Cd4AsSe2I (I-42m)

The starting structure is a calculated one from the Alexandria database (agm004872455).

How was it computed?
HSE06: hybrid DFT (our DFT code), gave the structure
r2SCAN: meta-GGA DFT (our DFT code), relaxed for itself
PET-OMat-S+D3(BJ): machine-learned potential, relaxed for itself

Computing times, on virtual CPUs of a shared AMD EPYC server
Method | k-points | One run
HSE06 (our DFT code) | 6×6×6 | 80 s on 8 CPUs
HSE06 (VASP) | 3×3×3 | not given
r2SCAN (our DFT code) | 6×6×6 | 1.9 min on 1 CPU
HISS (our DFT code) | 3×3×3 | 71 s on 2 CPUs
PET-OMat-S+D3(BJ) | n/a | under 1 s on 1 CPU
One run is the wall time to compute the 8-atom cell from scratch, at fixed geometry with those k-points, plus any analysis of its bands, orbitals and charges, which differs between methods. Semilocal runs correct the energies, forces and stresses of HSE06 (VASP) and HISS (our DFT code) for a coarse k-mesh, and a single run's time leaves them out.

Spin-orbit coupling is left out of the properties listed below, though the crystal holds I. The formation energy's elemental references include the I2 molecule.

What does the calculation predict?
Method | Band gap (eV) | Formation energy (eV/atom) | Volume per atom (Å³) | Bulk modulus (GPa)
HSE06 | 1.22 | −0.588 | 31.34 | n/a
r2SCAN | 0.85 | −0.594 | 31.13 | n/a
PET-OMat-S+D3(BJ) | n/a | −0.417 | 30.96 | 40

In HSE06 the gap is direct; the valence edge is mainly As p, Se p and I p; the conduction edge is mainly Cd s and Se s. Local-orbital LDA in the program CP2K disagrees on the band gap, giving 0.16 eV. optPBE-vdW typically makes a semiconductor's gap 1.0 eV too narrow. OptPBE-vdW in the program VASP disagrees on the band gap, giving 0.35 eV.

What is known of its stability?
At 0 K, PBEsol in our DFT code finds no imaginary vibration at the zone centre.

Where are the atoms?
data_Cd4AsSe2I
_symmetry_space_group_name_H-M 'I-42m'
_symmetry_Int_Tables_number 121
_cell_length_a 6.298
_cell_length_b 6.298
_cell_length_c 12.645
_cell_angle_alpha 90
_cell_angle_beta 90
_cell_angle_gamma 90
loop_
_atom_site_label
_atom_site_fract_x
_atom_site_fract_y
_atom_site_fract_z
As1 0 0 0
Se1 0 0.5 0.25
Cd1 0.2826 0.2826 0.3669
I1 0 0 0.5